Relaxed structures: InGa2N3

Biaxial strain was applied to InGa2N3 in the (100) plane. Positive strain is tensile. Indices refer to the conventional cell of the ordered crystal (Imm2). On the cubic axes of the simpler crystal in which Ga and In aren't told apart, (100) is of the type {110}. The atoms and the rest of the lattice relaxed, so that the only stress is the imposed one.

InGa2N3 (Imm2), relaxed in LDA (VASP):
{"group": "Imm2", "cell": {"a": 3.25, "b": 9.802, "c": 4.634}, "sites": [["Ga", "4d", 0, 0.3305, 0.0007], ["In", "2a", 0, 0, 0.0023], ["N", "2b", 0, 0.5, 0.2104], ["N", "4d", 0, 0.1787, 0.2679]]}

InGa2N3 (Imm2), relaxed in GAM (VASP):
{"group": "Imm2", "cell": {"a": 3.358, "b": 10.098, "c": 4.773}, "sites": [["Ga", "4d", 0, 0.3307, 0.9986], ["In", "2a", 0, 0, 0.9995], ["N", "2b", 0, 0.5, 0.7862], ["N", "4d", 0, 0.1778, 0.7336]]}

InGa2N3 (Imm2), -1% biaxial strain in the (100) plane, relaxed in PBEsol (Quantum ESPRESSO):
{"group": "Imm2", "cell": {"a": 3.3, "b": 9.78, "c": 4.622}, "sites": [["Ga", "4d", 0, 0.3305, 0.9995], ["In", "2a", 0, 0, 0.0003], ["N", "2b", 0, 0.5, 0.2129], ["N", "4d", 0, 0.1783, 0.2689]]}

InGa2N3 (Imm2), -1% biaxial strain in the (100) plane, relaxed in GAM (VASP):
{"group": "Imm2", "cell": {"a": 3.375, "b": 9.997, "c": 4.725}, "sites": [["Ga", "4d", 0, 0.3306, 0.9993], ["In", "2a", 0, 0, 0.0008], ["N", "2b", 0, 0.5, 0.7857], ["N", "4d", 0, 0.1778, 0.7325]]}

InGa2N3 (Imm2), -1% biaxial strain in the (100) plane, relaxed in r2SCAN (VASP):
{"group": "Imm2", "cell": {"a": 3.308, "b": 9.808, "c": 4.636}, "sites": [["Ga", "4d", 0, 0.3304, 0.9997], ["In", "2a", 0, 0, 0.0003], ["N", "2b", 0, 0.5, 0.2115], ["N", "4d", 0, 0.1787, 0.2694]]}

InGa2N3 (Imm2), +1% biaxial strain in the (100) plane, relaxed in PBEsol (Quantum ESPRESSO):
{"group": "Imm2", "cell": {"a": 3.257, "b": 9.978, "c": 4.715}, "sites": [["Ga", "4d", 0, 0.3307, 0.9981], ["In", "2a", 0, 0, 0.9966], ["N", "2b", 0, 0.5, 0.7891], ["N", "4d", 0, 0.1783, 0.734]]}

InGa2N3 (Imm2), +1% biaxial strain in the (100) plane, relaxed in GAM (VASP):
{"group": "Imm2", "cell": {"a": 3.342, "b": 10.199, "c": 4.821}, "sites": [["Ga", "4d", 0, 0.3308, 0.0021], ["In", "2a", 0, 0, 0.0014], ["N", "2b", 0, 0.5, 0.2133], ["N", "4d", 0, 0.1777, 0.2655]]}

InGa2N3 (Imm2), +1% biaxial strain in the (100) plane, relaxed in r2SCAN (VASP):
{"group": "Imm2", "cell": {"a": 3.267, "b": 10.007, "c": 4.729}, "sites": [["Ga", "4d", 0, 0.3306, 0.998], ["In", "2a", 0, 0, 0.9968], ["N", "2b", 0, 0.5, 0.7903], ["N", "4d", 0, 0.1787, 0.7334]]}

InGa2N3 (Imm2), +2% biaxial strain in the (100) plane, relaxed in PBEsol (Quantum ESPRESSO):
{"group": "Imm2", "cell": {"a": 3.239, "b": 10.077, "c": 4.762}, "sites": [["Ga", "4d", 0, 0.3308, 0.9972], ["In", "2a", 0, 0, 0.9955], ["N", "2b", 0, 0.5, 0.7898], ["N", "4d", 0, 0.1783, 0.7351]]}

InGa2N3 (Imm2), +2% biaxial strain in the (100) plane, relaxed in LDA (VASP):
{"group": "Imm2", "cell": {"a": 3.212, "b": 9.999, "c": 4.727}, "sites": [["Ga", "4d", 0, 0.3307, 0.0028], ["In", "2a", 0, 0, 0.0049], ["N", "2b", 0, 0.5, 0.2087], ["N", "4d", 0, 0.1787, 0.2654]]}

InGa2N3 (Imm2), +2% biaxial strain in the (100) plane, relaxed in GAM (VASP):
{"group": "Imm2", "cell": {"a": 3.328, "b": 10.3, "c": 4.868}, "sites": [["Ga", "4d", 0, 0.3309, 0.0026], ["In", "2a", 0, 0, 0.0022], ["N", "2b", 0, 0.5, 0.213], ["N", "4d", 0, 0.1777, 0.2648]]}

InGa2N3 (Imm2), +2% biaxial strain in the (100) plane, relaxed in r2SCAN (VASP):
{"group": "Imm2", "cell": {"a": 3.25, "b": 10.106, "c": 4.776}, "sites": [["Ga", "4d", 0, 0.3306, 0.9971], ["In", "2a", 0, 0, 0.9958], ["N", "2b", 0, 0.5, 0.791], ["N", "4d", 0, 0.1787, 0.7345]]}

InGa2N3 (Imm2), +2% biaxial strain in the (100) plane, other dimensions held, relaxed in PBEsol (Quantum ESPRESSO):
{"group": "Imm2", "cell": {"a": 3.278, "b": 10.077, "c": 4.762}, "sites": [["Ga", "4d", 0, 0.3307, 0.9978], ["In", "2a", 0, 0, 0.9969], ["N", "2b", 0, 0.5, 0.7889], ["N", "4d", 0, 0.1782, 0.7343]]}

InGa2N3 (Imm2), +2% biaxial strain in the (100) plane, other dimensions held, relaxed in GAM (VASP):
{"group": "Imm2", "cell": {"a": 3.358, "b": 10.3, "c": 4.868}, "sites": [["Ga", "4d", 0, 0.3309, 0.9977], ["In", "2a", 0, 0, 0.9987], ["N", "2b", 0, 0.5, 0.7863], ["N", "4d", 0, 0.1776, 0.7348]]}

InGa2N3 (Imm2), +2% biaxial strain in the (100) plane, other dimensions held, relaxed in r2SCAN (VASP):
{"group": "Imm2", "cell": {"a": 3.286, "b": 10.106, "c": 4.776}, "sites": [["Ga", "4d", 0, 0.3307, 0.9977], ["In", "2a", 0, 0, 0.9971], ["N", "2b", 0, 0.5, 0.7901], ["N", "4d", 0, 0.1786, 0.7337]]}
